Relaxed structures: Mg5Se2Te3

Films of Mg5Se2Te3 with (100) faces were cut to different thicknesses. Each has the bulk's composition, and bare surfaces. Indices refer to the conventional cell of the ordered crystal (C2/m). On the cubic axes of the simpler crystal in which Se and Te aren't told apart, (100) is of the type {310}. The in-plane lattice was held at the bulk's, and all atoms relaxed.

The (100) surface of Mg5Se2Te3 (C2/m), 4.6 Å film, relaxed in r2SCAN (VASP):
10
Lattice="9.0987 0 0 0 5.7777 0 0 0 16.609" pbc="T T F"
Te 9.075 2.889 6.03
Mg 9.075 0 6.613
Se 1.911 0 8.305
Mg 4.525 0 8.305
Se 7.139 0 8.304
Mg 1.713 2.889 8.305
Te 4.525 2.889 8.305
Mg 7.338 2.889 8.304
Mg 9.074 0 9.996
Te 9.074 2.889 10.579

The (100) surface of Mg5Se2Te3 (C2/m), 4.6 Å film, relaxed in PBE (VASP):
10
Lattice="9.1474 0 0 0 5.8095 0 0 0 16.609" pbc="T T F"
Te 9.122 2.905 6.009
Mg 9.122 0 6.601
Se 1.923 0 8.303
Mg 4.549 0 8.305
Se 7.175 0 8.306
Mg 1.71 2.905 8.304
Te 4.549 2.905 8.305
Mg 7.388 2.905 8.305
Mg 9.124 0 10.008
Te 9.124 2.905 10.6

The (100) surface of Mg5Se2Te3 (C2/m), 9.2 Å film, relaxed in r2SCAN (VASP):
20
Lattice="9.0987 0 0 0 5.7777 0 0 0 21.1913" pbc="T T F"
Te 9.062 2.889 5.538
Mg 9.063 0 6.224
Mg 1.782 2.889 7.732
Mg 7.251 2.889 7.739
Se 1.925 0 7.849
Se 7.107 0 7.856
Mg 4.515 0 8.481
Te 4.516 2.889 8.48
Mg 9.068 0 9.689
Te 9.07 2.889 9.896
Te 4.505 0 11.295
Mg 4.507 2.889 11.502
Te 9.059 0 12.711
Mg 9.06 2.889 12.71
Se 2.552 2.889 13.343
Se 6.468 2.889 13.335
Mg 2.694 0 13.459
Mg 6.324 0 13.453
Mg 4.513 2.889 14.967
Te 4.513 0 15.653

The (100) surface of Mg5Se2Te3 (C2/m), 9.2 Å film, relaxed in PBE (VASP):
20
Lattice="9.1474 0 0 0 5.8095 0 0 0 21.1913" pbc="T T F"
Te 9.111 2.905 5.493
Mg 9.111 0 6.18
Mg 1.791 2.905 7.702
Mg 7.291 2.905 7.708
Se 1.943 0 7.81
Se 7.137 0 7.817
Mg 4.539 0 8.477
Te 4.54 2.905 8.506
Mg 9.116 0 9.658
Te 9.118 2.905 9.88
Te 4.53 0 11.311
Mg 4.532 2.905 11.534
Te 9.108 0 12.686
Mg 9.109 2.905 12.715
Se 2.558 2.905 13.381
Se 6.511 2.905 13.374
Mg 2.71 0 13.489
Mg 6.357 0 13.483
Mg 4.537 2.905 15.011
Te 4.537 0 15.698

The (100) surface of Mg5Se2Te3 (C2/m), 13.7 Å film, relaxed in r2SCAN (VASP):
30
Lattice="9.0987 0 0 0 5.7777 0 0 0 25.7736" pbc="T T F"
Te 0.717 2.889 6.335
Mg 0.511 0 6.916
Se 7.14 0 7.5
Mg 7.289 2.889 7.525
Te 4.516 2.889 8.13
Mg 4.619 0 8.491
Mg 1.797 2.889 9.136
Se 1.844 0 9.152
Mg 8.154 0 9.975
Te 8.158 2.889 10.219
Te 5.422 0 11.172
Mg 5.252 2.889 11.163
Mg 2.603 0 11.777
Se 2.669 2.889 11.869
Te 9.05 0 12.887
Mg 9.05 2.889 12.887
Se 6.332 2.889 13.904
Mg 6.399 0 13.997
Te 3.58 0 14.601
Mg 3.75 2.889 14.611
Te 0.843 2.889 15.554
Mg 0.848 0 15.798
Se 7.158 0 16.621
Mg 7.205 2.889 16.638
Mg 4.383 0 17.282
Te 4.486 2.889 17.644
Mg 1.713 2.889 18.249
Se 1.861 0 18.273
Mg 8.491 0 18.857
Te 8.285 2.889 19.438

The (100) surface of Mg5Se2Te3 (C2/m), 13.7 Å film, relaxed in PBE (VASP):
30
Lattice="9.1474 0 0 0 5.8095 0 0 0 25.7736" pbc="T T F"
Te 0.734 2.905 6.311
Mg 0.51 0 6.886
Se 7.166 0 7.452
Mg 7.338 2.905 7.493
Te 4.545 2.905 8.092
Mg 4.633 0 8.486
Se 1.864 0 9.122
Mg 1.801 2.905 9.129
Mg 8.192 0 9.945
Te 8.187 2.905 10.215
Mg 5.257 2.905 11.105
Te 5.458 0 11.178
Mg 2.614 0 11.762
Se 2.675 2.905 11.846
Te 9.099 0 12.887
Mg 9.099 2.905 12.887
Se 6.375 2.905 13.928
Mg 6.436 0 14.012
Te 3.592 0 14.595
Mg 3.793 2.905 14.669
Te 0.863 2.905 15.559
Mg 0.858 0 15.829
Mg 7.249 2.905 16.644
Se 7.186 0 16.651
Mg 4.417 0 17.288
Te 4.505 2.905 17.682
Se 1.884 0 18.321
Mg 1.712 2.905 18.281
Mg 8.54 0 18.887
Te 8.316 2.905 19.463

The (100) surface of Mg5Se2Te3 (C2/m), 18.3 Å film, relaxed in r2SCAN (VASP):
40
Lattice="9.0987 0 0 0 5.7777 0 0 0 30.3559" pbc="T T F"
Te 0.682 2.889 6.313
Mg 0.484 0 6.931
Se 7.127 0 7.559
Mg 7.282 2.889 7.559
Te 4.494 2.889 8.091
Mg 4.591 0 8.508
Se 1.847 0 9.142
Mg 1.761 2.889 9.08
Mg 8.152 0 10.037
Te 8.166 2.889 10.245
Mg 5.236 2.889 11.031
Te 5.38 0 11.197
Mg 2.579 0 11.813
Se 2.659 2.889 11.831
Te 9.045 0 12.883
Mg 9.033 2.889 12.964
Se 6.296 2.889 13.81
Mg 6.367 0 14.025
Mg 3.647 2.889 14.362
Te 3.53 0 14.696
Te 0.898 2.889 15.66
Mg 0.781 0 15.993
Mg 7.16 2.889 16.33
Se 7.231 0 16.546
Mg 4.494 0 17.391
Te 4.482 2.889 17.473
Se 1.769 0 18.524
Mg 1.849 2.889 18.543
Te 8.147 2.889 19.159
Mg 8.291 0 19.325
Te 5.361 0 20.111
Mg 5.375 2.889 20.319
Se 2.581 2.889 21.214
Mg 2.667 0 21.275
Mg 8.936 2.889 21.848
Te 9.033 0 22.264
Mg 6.245 0 22.797
Se 6.4 2.889 22.797
Mg 3.945 2.889 23.425
Te 3.747 0 24.042

The (100) surface of Mg5Se2Te3 (C2/m), 18.3 Å film, relaxed in PBE (VASP):
40
Lattice="9.1474 0 0 0 5.8095 0 0 0 30.3559" pbc="T T F"
Te 0.697 2.905 6.26
Mg 0.487 0 6.889
Se 7.158 0 7.506
Mg 7.338 2.905 7.519
Te 4.527 2.905 8.035
Mg 4.61 0 8.492
Mg 1.767 2.905 9.037
Se 1.874 0 9.097
Mg 8.191 0 10
Te 8.213 2.905 10.23
Mg 5.258 2.905 10.968
Te 5.413 0 11.197
Mg 2.59 0 11.792
Se 2.669 2.905 11.797
Te 9.089 0 12.859
Mg 9.113 2.905 12.956
Se 6.334 2.905 13.793
Mg 6.398 0 14.039
Mg 3.681 2.905 14.341
Te 3.53 0 14.691
Te 0.922 2.905 15.665
Mg 0.771 0 16.015
Mg 7.202 2.905 16.317
Se 7.265 0 16.562
Mg 4.486 0 17.4
Te 4.511 2.905 17.496
Se 1.783 0 18.559
Mg 1.862 2.905 18.564
Te 8.186 2.905 19.159
Mg 8.341 0 19.388
Te 5.386 0 20.126
Mg 5.408 2.905 20.356
Mg 2.685 0 21.319
Se 2.578 2.905 21.259
Mg 8.989 2.905 21.864
Te 9.072 0 22.321
Mg 6.262 0 22.837
Se 6.441 2.905 22.85
Mg 3.964 2.905 23.467
Te 3.755 0 24.096
